Relaxed structures: SrAu3Ge

One point defect at a time was put into SrAu3Ge: Sr vacancy; Sr interstitial. The perfect cell has 30 atoms. Its lattice was held, and the atoms relaxed.

A neutral Sr vacancy in SrAu3Ge (C2/m), 30-atom cell, relaxed in r2SCAN:
{"group": "C2", "cell": {"a": 14.301, "b": 8.876, "c": 10.498, "beta": 96.08}, "sites": [["Au", "2a", 0, 0.4032, 0], ["Au", "2a", 0, 0.9028, 0], ["Au", "4c", 0.0263, 0.917, 0.2764], ["Au", "4c", 0.0847, 0.1679, 0.8282], ["Au", "4c", 0.0916, 0.6692, 0.8241], ["Au", "4c", 0.1382, 0.4159, 0.3907], ["Au", "4c", 0.1678, 0.9275, 0.6707], ["Au", "4c", 0.1725, 0.4274, 0.6668], ["Au", "4c", 0.1909, 0.4151, 0.9437], ["Au", "4c", 0.2439, 0.1619, 0.5042], ["Ge", "4c", 0.0099, 0.4215, 0.7557], ["Ge", "4c", 0.1599, 0.9189, 0.9144], ["Ge", "4c", 0.1699, 0.9053, 0.4292], ["Sr", "2b", 0, 0.1655, 0.5], ["Sr", "4c", 0.1645, 0.6666, 0.1677], ["Sr", "4c", 0.1645, 0.1665, 0.1704]]}

A neutral Sr vacancy in SrAu3Ge (C2/m), 30-atom cell, relaxed in PBEsol:
{"group": "C2", "cell": {"a": 14.188, "b": 8.778, "c": 10.398, "beta": 95.81}, "sites": [["Au", "2a", 0, 0.4008, 0], ["Au", "2a", 0, 0.9073, 0], ["Au", "4c", 0.0244, 0.9165, 0.2755], ["Au", "4c", 0.0832, 0.1682, 0.8301], ["Au", "4c", 0.0913, 0.6701, 0.8248], ["Au", "4c", 0.1402, 0.4174, 0.3919], ["Au", "4c", 0.168, 0.9277, 0.6723], ["Au", "4c", 0.1729, 0.4222, 0.6657], ["Au", "4c", 0.1894, 0.4159, 0.9409], ["Au", "4c", 0.2415, 0.1612, 0.5057], ["Ge", "4c", 0.0088, 0.4235, 0.7528], ["Ge", "4c", 0.1618, 0.9198, 0.917], ["Ge", "4c", 0.1671, 0.903, 0.4295], ["Sr", "2b", 0, 0.1661, 0.5], ["Sr", "4c", 0.1639, 0.667, 0.1661], ["Sr", "4c", 0.1652, 0.1669, 0.1716]]}

A neutral Sr interstitial in SrAu3Ge (C2/m), 30-atom cell, relaxed in r2SCAN:
31
Lattice="6.2762 0 5.6067 0 6.2762 5.6067 -6.2762 -6.2762 5.6067" pbc="T T T"
Au -1.729 -1.73 2.831
Ge 3.134 -0.069 4.001
Au -0.277 3.122 4.539
Sr -3.109 -3.168 5.516
Sr -0.002 -0.016 5.589
Au -3.111 -0.029 6.493
Au 3.155 0.277 6.494
Ge 0.005 -3.133 7.002
Ge 0.069 3.143 7.032
Au -1.66 -4.608 8.217
Au -4.547 -4.547 8.201
Au -4.619 -1.641 8.265
Au -1.439 -1.454 8.322
Au 5.227 1.049 8.32
Au 1.091 1.09 8.332
Sr 3.141 3.135 8.32
Au 1.059 5.217 8.32
Au 1.641 -1.657 8.374
Au -1.668 1.66 8.422
Ge -3.143 -0.005 9.637
Ge 3.15 0.09 9.632
Au 0.029 -3.165 10.147
Au 0.241 3.158 10.134
Sr -3.155 -3.118 10.594
Sr -0.008 0.008 11.123
Sr 3.118 3.155 11.652
Au -3.158 -0.241 12.112
Ge -0.09 -3.15 12.614
Au -1.09 -1.091 13.914
Au 1.454 1.439 13.924
Sr 0.016 0.002 16.657

A neutral Sr interstitial in SrAu3Ge (C2/m), 30-atom cell, relaxed in PBEsol:
31
Lattice="6.2069 -0.0001 5.5733 -0.0001 6.2069 5.5733 -6.2072 -6.2072 5.5737" pbc="T T T"
Au -1.723 -1.719 2.793
Ge 3.1 -0.081 4.008
Au -0.234 3.092 4.472
Sr -3.078 -3.13 5.484
Sr -0.005 -0.015 5.55
Au -3.075 -0.026 6.465
Au 3.115 0.233 6.495
Ge 0.006 -3.101 6.922
Ge 0.08 3.107 6.959
Au -4.488 -4.484 8.175
Au -1.642 -4.532 8.189
Au -4.542 -1.628 8.227
Au 1.628 -1.665 8.313
Au -1.413 -1.43 8.277
Au 5.175 1.032 8.27
Au 1.055 1.059 8.278
Sr 3.102 3.105 8.27
Au 1.033 5.174 8.27
Au -1.675 1.641 8.352
Ge -3.107 -0.006 9.619
Ge 3.108 0.103 9.581
Au 0.212 3.119 10.033
Au 0.026 -3.132 10.075
Sr -3.116 -3.089 10.569
Sr -0.005 0.005 11.057
Sr 3.089 3.116 11.545
Au -3.119 -0.213 12.081
Ge -0.103 -3.109 12.532
Au -1.059 -1.055 13.836
Au 1.429 1.412 13.837
Sr 0.014 0.004 16.564
